Tetragonal Ca3Co3Sb4 from first principles

The starting structure is that of La3Cu3Sb4 (I-43d), with Cu replaced by Co, and La replaced by Ca.

VASP relaxed the atoms and the lattice in PBE, with PBE PAW potentials (Ca_pv, Co, Sb), a 520 eV cutoff, Gaussian smearing of 0.1 eV and 4×4×4 k-points along the computed cell's own vectors. The spins are collinear and spin–orbit coupling is left out, so no moment has an orbital part. An atom's moment is the part within a sphere round it, so the atoms' moments needn't add up to the cell's. In a test, such moments on V to Ni lay typically 0.2 to 0.4 μB from measured ordered moments. In a test, a search of spin orders like the one below ended with antiparallel spins for three in four known antiferromagnets, and with parallel ones for seven in eight ferromagnets.

Computing times, on virtual CPUs of a shared Intel Xeon server
Method | k-points | Work | Runs | Total CPU time
PBE (VASP) | 4×4×4 | 1 cell of 20 atoms, relaxed | 6 | 6.9 h
A total includes any relaxation, mostly from another method's geometry, and further runs for band edges, spin states, other properties or references, whose cells and meshes can differ.

The relaxed crystal lies within 0.1 Å of the higher symmetry I-43d. In a test of crystals so near a higher symmetry, about one in twenty had stopped over 1 meV per atom short of its minimum. The PBE formation energy is against the pure elements, each relaxed by the same method, and has no fitted corrections. In a test on known compounds, such values lay typically 0.05 eV per atom from measured enthalpies, and over 0.18 in one case of ten. It doesn't show whether the crystal is stable against other compounds.

The crystal is tetragonal (I-42d). Its 20-atom cell in JSON:
{"lattice_angstrom": [[-4.8131, 4.8131, 4.8114], [4.8131, -4.8131, 4.8114], [4.8131, 4.8131, -4.8114]], "species": ["Ca", "Ca", "Ca", "Ca", "Ca", "Ca", "Co", "Co", "Co", "Co", "Co", "Co", "Sb", "Sb", "Sb", "Sb", "Sb", "Sb", "Sb", "Sb"], "fractional": [[0.8761, 0.25, 0.1261], [0.6239, 0.75, 0.3739], [0.25, 0.1239, 0.8739], [0.75, 0.3761, 0.6261], [0.125, 0.875, 0.25], [0.375, 0.625, 0.75], [0.3746, 0.25, 0.6246], [0.1254, 0.75, 0.8754], [0.25, 0.6254, 0.3754], [0.75, 0.8746, 0.1246], [0.625, 0.375, 0.25], [0.875, 0.125, 0.75], [0.6319, 0.4998, 0.9995], [0.4997, 0.0002, 0.6322], [0.0003, 0.6325, 0.5005], [0.8681, 0.8675, 0.8678], [0.5002, 0.9997, 0.1322], [0.1325, 0.5003, 0.0005], [0.9998, 0.1319, 0.4995], [0.3675, 0.3681, 0.3678]]}

Spin moments in μB, in the same order of atoms:
PBE: 0.01 0.01 0.01 0.01 −0.01 −0.01 0.68 0.68 0.68 0.68 −0.94 −0.94 0.00 0.00 0.00 0.00 0.00 0.00 0.00 0.00

Net spin moment of the 20-atom cell: PBE gives 0.95 μB
Formation energy: PBE gives −0.376 eV/atom
Volume: PBE gives 22.29 Å³ per atom

In PBE the state given has antiparallel spins that don't cancel, and no gap or one of under 0.1 eV. Its spins started with sizes of 2.5 μB on Co. The crystal was first relaxed from a start with parallel spins, and two other patterns of signs were then tried at that geometry. The lower lay 7 meV per atom of Co below the first state, so it was relaxed in its turn and is the one given. The first had no atom with a moment of 0.1 μB or more, with a net moment of 0.08 μB for this cell. So small a difference leaves the true order open. The relaxation kept the symmetry of the atoms and their starting spins. Any distortions of under 0.02 Å were then averaged out. The crystal started in the space group I-43d and ended in I-42d. That change may belong to this one state at 0 K, and need not be seen in a sample.